Relaxed structures: InGa3O6

In InGa3O6, every Ga atom was replaced by Al or Sc. Each began in the structure of InGa3O6, and the atoms and the lattice relaxed within its symmetry.

InAl3O6 (R3), held on the lattice of InGa3O6, relaxed in PBEsol (VASP):
{"group": "R3", "cell": {"a": 5.135, "c": 13.7}, "sites": [["Al", "3a", 0, 0, 0.3483], ["Al", "3a", 0, 0, 0.6504], ["Al", "3a", 0, 0, 0.8566], ["In", "3a", 0, 0, 0.1347], ["O", "9b", 0.0216, 0.6773, 0.9223], ["O", "9b", 0.0688, 0.3597, 0.4144]]}
